Crystal record: ScCr2AlO6 (R3)

The starting structure is a calculated one from the Alexandria database (agm004952047).

Structure relaxed by PBEsol in the program VASP. Also run on that structure: the hybrid HSE06 (our DFT code). Relaxed separately: LDA+U (our DFT code; an effective U of 3 eV on Cr d (orthogonalised atomic orbitals)).

Computing times, on virtual CPUs of a shared AMD EPYC server
Method | k-points | One run
PBEsol (VASP) | 7×7×7 | not given
LDA+U (our DFT code) | 7×7×7 | 44 s on 1 CPU
r2SCAN (our DFT code) | 7×7×7 | 65 s on 1 CPU
MGGAC (VASP) | 7×7×7 | not given
HSE06 (our DFT code) | 4×4×4 | 59 s on 2 CPUs
M06 (VASP) | 4×4×4 | not given
PBEsol+DMFT (w2dynamics) | 8×8×8 | not given
One run is the wall time to compute the 10-atom cell from scratch, at fixed geometry with those k-points, plus any analysis of its bands, orbitals and charges, which differs between methods. DMFT's k-points and times are for primitive cells, which can have fewer atoms, and one run covers its bands and all the iterations of its loop.

Bulk ScCr2AlO6 was computed with parallel spins. At its relaxed geometry under PBEsol, the lower of two antiparallel starts ends within 15 meV per magnetic atom, so the true order is left open.

Trigonal, R3 (No. 146, hexagonal axes), with a = 5.001 Å, c = 13.545 Å
O 9b (0.0334, 0.6482, 0.0609), 9b (0.3548, 0.0147, 0.2211)
Al 3a (0, 0, 0.4918)
Sc 3a (0, 0, 0.0000)
Cr 3a (0, 0, 0.2911), 3a (0, 0, 0.7952)

Property | Method and value
Band gap (eV) | PBEsol gives 1.48, HSE06 gives 4.45, LDA+U gives 2.46
Formation energy (eV/atom) | PBEsol gives −2.667
Spin moment per atom (μB) | PBEsol gives 0.60, HSE06 gives 0.60, LDA+U gives 0.60
Volume per atom (Å³) | PBEsol gives 9.78, LDA+U gives 9.56

In PBEsol the valence edge is mainly Cr d and O p; the conduction edge is mainly Cr d. Dynamical mean-field theory (PBEsol+DMFT in w2dynamics; U = 5.7 eV and J = 0.7 eV on Cr d; a static U of 8 eV on O p) describes the paramagnet at 600 K. Such results depend on U and J, and a gap is typically 0.6 eV off. The paramagnet is an insulator, whose states are 81% Cr d just below the gap and 82% just above. It has a gap of about 2.7 eV and unscreened d moments of up to 2.9 μB.

At 0 K, PBEsol finds no imaginary vibration at the zone centre.